MnCo2Ni (P3m1)

This crystal was built from FeCo2Ni (P3m1; itself made from Co by substitution) by replacing Fe by Mn.

The DFT code relaxed the cell in PBEsol, with the DFT code's soft PAW datasets, plane waves to 420 eV, Gaussian smearing of 0.1 eV. That geometry also served for r2SCAN. A copy was also relaxed with the machine-learned potential SevenNet-0.

Computing times, on virtual CPUs of a shared Intel Xeon (Granite Rapids) server
Method | k-points | One run
PBEsol | 18×18×5 | 59 s on 6 CPUs
r2SCAN | 18×18×5 | 1.9 min on 2 CPUs
SevenNet-0 | n/a | under 1 s on 1 CPU
One run is the wall time to compute the 4-atom cell from scratch, at fixed geometry with those k-points, plus any analysis of its bands, orbitals and charges, which differs between methods.

The formation energy's elemental references include antiferromagnetic fcc Mn. The density of states is a broadened average over interpolated bands, and can be 20% or more from the value at the Fermi level itself. Bulk MnCo2Ni (MnCo2Ni) was computed with parallel spins. At its relaxed geometry under PBEsol, the lower of two antiparallel starts ends within 15 meV per magnetic atom, so the true order is left open.

The crystal is trigonal (P3m1). Its primitive cell in extended XYZ format, in Å:
4
Lattice="2.4482 0 0 -1.2241 -2.1202 0 0 0 -7.8944" pbc="T T T"
Mn 1.224 -0.707 -6.947
Co 1.224 -0.707 -2.933
Co 0 -1.413 -0.959
Ni 0 -1.413 -4.95

Property | Method and value
Formation energy (eV/atom) | PBEsol gives 0.022, SevenNet-0 gives 0.056
Spin moment per atom (μB) | PBEsol gives 0.61, r2SCAN gives 1.86
Volume per atom (Å³) | PBEsol gives 10.24, SevenNet-0 gives 10.58
Bulk modulus (GPa) | SevenNet-0 gives 243
Density of states within 0.4 eV of E_F (states/eV per atom) | PBEsol gives 1.36, r2SCAN gives 0.82

It has no band gap in PBEsol, and the states at the Fermi level are mainly Co d, Mn d and Ni d.

At 0 K, SevenNet-0 finds no imaginary vibration in a supercell of 64 atoms. In PBEsol it is unstable against its elements.